Relaxed structures: TiPtSe2Te2

A uniaxial stress strained a sheet of TiPtSe2Te2 along a shortest lattice vector. Positive strain is tensile. The atoms and the rest of the lattice relaxed, so that the only stress is the imposed one.

A sheet of TiPtSe2Te2, relaxed in r2SCAN (VASP):
6
Lattice="3.7462 0 0 0 6.2677 0 0 0 16.5285" pbc="T T F"
Se 0 2.124 6.534
Se 1.873 5.304 6.987
Ti 1.873 2.873 8.019
Pt 0 0.148 8.3
Te 0 4.156 9.729
Te 1.873 1.065 9.99

A sheet of TiPtSe2Te2, relaxed in PBEsol (VASP):
6
Lattice="3.6515 0 0 0 6.0922 0 0 0 16.5285" pbc="T T F"
Se 0 2.085 6.475
Se 1.826 5.135 6.988
Ti 1.826 2.719 8.028
Pt 0 0.21 8.281
Te 0 4.033 9.724
Te 1.826 1.047 10.064

A sheet of TiPtSe2Te2, relaxed in WC (GPAW):
6
Lattice="3.6477 0 0 0 6.1156 0 0 0 16.5285" pbc="T T F"
Se 0 2.088 6.476
Se 1.824 5.149 6.979
Ti 1.824 2.737 8.028
Pt 0 0.202 8.284
Te 0 4.056 9.73
Te 1.824 1.057 10.062

A sheet of TiPtSe2Te2, +1% uniaxial strain along a shortest lattice vector, relaxed in r2SCAN (VASP):
6
Lattice="3.7824 0 0 0 6.2569 0 0 0 16.5285" pbc="T T F"
Se 0 2.129 6.543
Se 1.891 5.304 6.994
Ti 1.891 2.869 8.017
Pt 0 0.147 8.301
Te 0 4.141 9.726
Te 1.891 1.053 9.979

A sheet of TiPtSe2Te2, +1% uniaxial strain along a shortest lattice vector, relaxed in PBEsol (VASP):
6
Lattice="3.6879 0 0 0 6.0816 0 0 0 16.5285" pbc="T T F"
Se 0 2.091 6.483
Se 1.844 5.136 6.998
Ti 1.844 2.716 8.026
Pt 0 0.208 8.283
Te 0 4.018 9.718
Te 1.844 1.035 10.052

A sheet of TiPtSe2Te2, +2% uniaxial strain along a shortest lattice vector, relaxed in r2SCAN (VASP):
6
Lattice="3.8198 0 0 0 6.2451 0 0 0 16.5285" pbc="T T F"
Se 0 2.134 6.551
Se 1.91 5.302 7.001
Ti 1.91 2.866 8.014
Pt 0 0.145 8.302
Te 0 4.125 9.723
Te 1.91 1.041 9.967

A sheet of TiPtSe2Te2, +2% uniaxial strain along a shortest lattice vector, relaxed in PBEsol (VASP):
6
Lattice="3.7244 0 0 0 6.0698 0 0 0 16.5285" pbc="T T F"
Se 0 2.097 6.491
Se 1.862 5.136 7.007
Ti 1.862 2.71 8.024
Pt 0 0.207 8.285
Te 0 4.003 9.711
Te 1.862 1.021 10.041

A sheet of TiPtSe2Te2, +4% uniaxial strain along a shortest lattice vector, relaxed in r2SCAN (VASP):
6
Lattice="3.8947 0 0 0 6.2232 0 0 0 16.5285" pbc="T T F"
Se 0 2.14 6.57
Se 1.947 5.3 7.014
Ti 1.947 2.863 8.005
Pt 0 0.14 8.306
Te 0 4.095 9.72
Te 1.947 1.019 9.944

A sheet of TiPtSe2Te2, +4% uniaxial strain along a shortest lattice vector, relaxed in PBEsol (VASP):
6
Lattice="3.7974 0 0 0 6.0445 0 0 0 16.5285" pbc="T T F"
Se 0 2.108 6.509
Se 1.899 5.134 7.023
Ti 1.899 2.699 8.019
Pt 0 0.205 8.288
Te 0 3.97 9.702
Te 1.899 0.995 10.019

A sheet of TiPtSe2Te2, +4% uniaxial strain along a shortest lattice vector, relaxed in WC (GPAW):
6
Lattice="3.7934 0 0 0 6.06 0 0 0 16.5285" pbc="T T F"
Se 0 2.11 6.508
Se 1.897 5.141 7.014
Ti 1.897 2.712 8.018
Pt 0 0.198 8.291
Te 0 3.984 9.709
Te 1.897 1.004 10.019

A sheet of TiPtSe2Te2, +4% uniaxial strain along a shortest lattice vector, other dimensions held, relaxed in r2SCAN (VASP):
6
Lattice="3.8947 0 0 0 6.2675 0 0 0 16.5285" pbc="T T F"
Se 0 2.145 6.579
Se 1.947 5.334 7.017
Ti 1.947 2.895 8.002
Pt 0 0.133 8.309
Te 0 4.13 9.718
Te 1.947 1.032 9.934

A sheet of TiPtSe2Te2, +4% uniaxial strain along a shortest lattice vector, other dimensions held, relaxed in PBEsol (VASP):
6
Lattice="3.7974 0 0 0 6.0925 0 0 0 16.5285" pbc="T T F"
Se 0 2.115 6.515
Se 1.899 5.171 7.028
Ti 1.899 2.727 8.019
Pt 0 0.201 8.289
Te 0 4.008 9.696
Te 1.899 1.01 10.011
